Au4SnIn (Cmmm)

Au4SnIn was derived from Au4AgIn (C2/m) by replacing Ag by Sn.

Structure relaxed by r2SCAN in a DFT program. Relaxed separately: PBEsol.

Computing times, on virtual CPUs of a shared AMD EPYC server
Method | k-points | One run
r2SCAN | 10×10×9 | 3 min on 1 CPU
PBEsol | 10×10×9 | 1.8 min on 1 CPU
r2SCAN+SOC | 10×10×9 | 1.8 min on 4 CPUs
HSE06 | 8×8×7 | 57 s on 8 CPUs
One run is the wall time to compute the 6-atom cell from scratch, at fixed geometry with those k-points, plus any analysis of its bands, orbitals and charges, which differs between methods.

The cell's proportions changed by 38% as it relaxed. The plasma energy is the unscreened one, from the bands' slopes on the Fermi surface, which was sampled on a fine grid of its own, and not on the k-mesh. It is not the plasmon's energy, which is shifted by transitions between bands. Among metals that have been measured, Drude fits to optical data mostly come within 10% of such values for simple and noble metals. They are up to about 40% lower for transition metals and their compounds, and lower still for strongly correlated ones. The mean over directions is a root mean square. Spin-orbit coupling can matter with Au: in tests on metals with 5d elements, it lowered the plasma energy by 5% typically and 17% at most. The resistivity is only the part that phonons cause in a perfect, ordered crystal, by the Boltzmann equation with harmonic phonons and no thermal expansion. In tests, half of 74 compounds measured 1.1 to 2 times r2SCAN's value, or 1.2 to 2.1 times PBEsol's, in part from their defects. A quarter measured more, carbides often several times as much, and a few about a third less than was computed. Spin-orbit coupling is left out, and can matter with Au: in tests with Ta, W, Re, Ir and Pt, leaving it out put the resistivity 4 to 36% low. The mean over directions is the inverse of the mean conductivity, and is near a polycrystal's value.

data_Au4SnIn
_symmetry_space_group_name_H-M 'Cmmm'
_symmetry_Int_Tables_number 65
_cell_length_a 5.437
_cell_length_b 8.402
_cell_length_c 5.198
_cell_angle_alpha 90
_cell_angle_beta 90
_cell_angle_gamma 90
loop_
_atom_site_label
_atom_site_fract_x
_atom_site_fract_y
_atom_site_fract_z
Sn1 0 0 0
In1 0 0.5 0.5
Au1 0 0.3341 0
Au2 0 0.1689 0.5

At 0 K, r2SCAN finds an imaginary vibration in a supercell of 48 atoms, which may only come from too few k-points, though PBEsol finds no imaginary vibration in a supercell of 48 atoms.

Property | Method and value
Formation energy (eV/atom) | r2SCAN gives −0.109, PBEsol gives −0.134
Volume per atom (Å³) | r2SCAN gives 19.79, PBEsol gives 19.07
Resistivity from phonons at 300 K (mean over directions), in μΩ cm | PBEsol gives 12.75
Drude plasma energy (mean over directions), in eV | r2SCAN gives 7.67, PBEsol gives 7.36

It has no band gap in r2SCAN. It has none in HSE06 either.